Computed properties of AgMo3 (Pm-3m)

AgMo3 was modelled from AgAl3 (Pm-3m; itself made from Al by substitution) by replacing Al by Mo.

PBE: plane-wave DFT (VASP), gave the structure
PET-OMAD-S: machine-learned potential, relaxed for itself

Computing times, on virtual CPUs of a shared server
Method | k-points | One run
PBE (VASP) | 9×9×9 | 16 s on 1 CPU
r2SCAN+rVV10 (VASP) | 9×9×9 | 81 s on 1 CPU
PET-OMAD-S | n/a | under 1 s on 1 CPU
One run is the wall time to compute the 4-atom cell from scratch, at fixed geometry with those k-points, plus any analysis of its bands, orbitals and charges, which differs between methods.

The plasma energy is the unscreened one, from the bands' slopes on the Fermi surface, which was sampled on a fine grid of its own, and not on the k-mesh. It is not the plasmon's energy, which is shifted by transitions between bands. Among metals that have been measured, Drude fits to optical data mostly come within 10% of such values for simple and noble metals. They are up to about 40% lower for transition metals and their compounds, and lower still for strongly correlated ones. The product ρλ of resistivity and mean free path follows from the Fermi surface alone, which was sampled on a fine grid of its own, and not on the k-mesh. It assumes one mean free path λ for all electrons, and gives neither ρ nor λ by itself. The smaller it is, the less resistivity a thin film's or wire's surfaces add. As a guide to real films it is rough: among metals that have been measured, fits to resistivity against thickness match it for some, and are larger for most, at times tenfold.

Property | Method and value
Formation energy (eV/atom) | PBE gives 0.412, PET-OMAD-S gives 0.424
Volume per atom (Å³) | PBE gives 15.94, PET-OMAD-S gives 15.37
Drude plasma energy (mean over directions), in eV | PBE gives 6.59
Resistivity times mean free path, ρλ (mean over directions), in 10⁻¹⁶ Ω m² | PBE gives 7.57

It has no band gap in PBE, and the states at the Fermi level are mainly Mo d. The force field EAM disagrees on the volume per atom, giving 17.53 Å³.

At 0 K, PBE finds no imaginary vibration at the zone centre. In PBE it is unstable against its elements.

The crystal is cubic (Pm-3m). Its primitive cell in POSCAR format:
AgMo3
1.0
3.9947 0 0
0 3.9947 0
0 0 3.9947
Mo Ag
3 1
Direct
0.5 0 0.5
0 0.5 0.5
0.5 0.5 0
0 0 0